Crystal record: Y2Cu3RhB4C2 (C222)

This crystal was built from YRh2B2C (I4/mmm) by replacing 75% of the Rh by Co in an ordered pattern, then replacing Co by Cu.

Structure relaxed by r2SCAN in the program VASP. Relaxed separately: PBEsol (VASP) and the machine-learned potential MACE-MPA-0.

Computing times, on virtual CPUs of a shared Intel Xeon server
Method | k-points | One run
r2SCAN (VASP) | 7×7×7 | not given
r2SCAN (GPAW) | 7×7×7 | 4.5 min on 8 CPUs
PBEsol (VASP) | 7×7×7 | not given
TM (VASP) | 7×7×7 | not given
MACE-MPA-0 | n/a | under 1 s on 1 CPU
One run is the wall time to compute the 12-atom cell from scratch, at fixed geometry with those k-points, plus any analysis of its bands, orbitals and charges, which differs between methods.

The formation energy's elemental references include diamond-cubic C. The density of states is a broadened average over interpolated bands, and can be 20% or more from the value at the Fermi level itself.

The crystal is orthorhombic (C222). Its primitive cell in extended XYZ format, in Å:
12
Lattice="3.5722 3.5722 0 3.575 -3.575 0 1.7861 1.7861 -5.485" pbc="T T T"
B 1.825 1.793 -1.468
B 5.321 1.778 -1.468
B 3.58 0.037 -4.017
B 3.565 3.534 -4.017
C 1.788 1.784 0
C 1.786 -1.786 0
Y 3.57 -3.57 0
Y 3.579 -0.006 0
Cu 1.787 -0.001 -2.742
Cu 5.36 -0.002 -2.742
Cu 3.574 -1.788 -2.742
Rh 3.573 1.785 -2.742

At 0 K, MACE-MPA-0 finds no imaginary vibration in a supercell of 48 atoms.

Method | Formation energy (eV/atom) | Volume per atom (Å³) | Bulk modulus (GPa) | Density of states within 0.4 eV of E_F (states/eV per atom)
r2SCAN | −0.456 | 11.67 | n/a | 0.36
PBEsol | −0.399 | 11.43 | n/a | 0.38
MACE-MPA-0 | −0.428 | 11.58 | 158 | n/a

It has no band gap in r2SCAN.